K2SrSb2O7 (I4/mmm)

K2SrSb2O7 was derived from K2SrTa2O7 (I4/mmm) by replacing Ta by Sb.

PBEsol: plane-wave DFT (VASP), gave the structure
MACE-MPA-0: machine-learned potential, relaxed for itself
MS2: meta-GGA DFT (VASP), relaxed for itself

Computing times, on virtual CPUs of a shared Intel Xeon server
Method | k-points | One run
PBEsol (VASP) | 6×6×6 | 2.4 min on 1 CPU
MS2 (VASP) | 6×6×6 | 2.9 min on 4 CPUs
MACE-MPA-0 | n/a | under 1 s on 1 CPU
One run is the wall time to compute the 12-atom cell from scratch, at fixed geometry with those k-points, plus any analysis of its bands, orbitals and charges, which differs between methods.

Spin-orbit coupling is left out of the properties listed below, though the crystal holds Sb.

{"space_group": "I4/mmm (No. 139)", "abc_angstrom": [3.994, 3.994, 21.49], "angles": [90, 90, 90], "sites": [["O", "2b", 0, 0, 0.5], ["O", "4e", 0, 0, 0.3164], ["O", "8g", 0, 0.5, 0.0827], ["K", "4e", 0, 0, 0.1937], ["Sr", "2a", 0, 0, 0], ["Sb", "4e", 0, 0, 0.4049]]}

Sb has 6 O at 1.90 to 2.04 Å.

At 0 K, PBEsol finds no imaginary vibration at the zone centre, though MACE-MPA-0 finds it unstable, with imaginary vibration in a supercell of 48 atoms (down to 47i cm⁻¹).

Property | PBEsol | MACE-MPA-0 | MS2
Band gap (eV) | 0.49 | n/a | 0.93
Formation energy (eV/atom) | −1.924 | −1.977 | −2.018
Volume per atom (Å³) | 14.28 | 15.02 | 14.32
Bulk modulus (GPa) | 94 | 63 | n/a
Harmonic-mean electron mass (m_e) | 0.346 | n/a | n/a
Harmonic-mean hole mass (m_e) | 2.08 | n/a | n/a
Shear modulus (GPa) | 55 | 48 | n/a
Debye temperature from elasticity (K) | 448 | 420 | n/a
Highest TO phonon at Γ (cm⁻¹) | 739 | 694 | n/a

In PBEsol the gap is indirect; the valence edge is mainly O p; the conduction edge is mainly Sb s and O p. Local-orbital optB88-vdW in the program SIESTA disagrees on the band gap, giving 0.00 eV.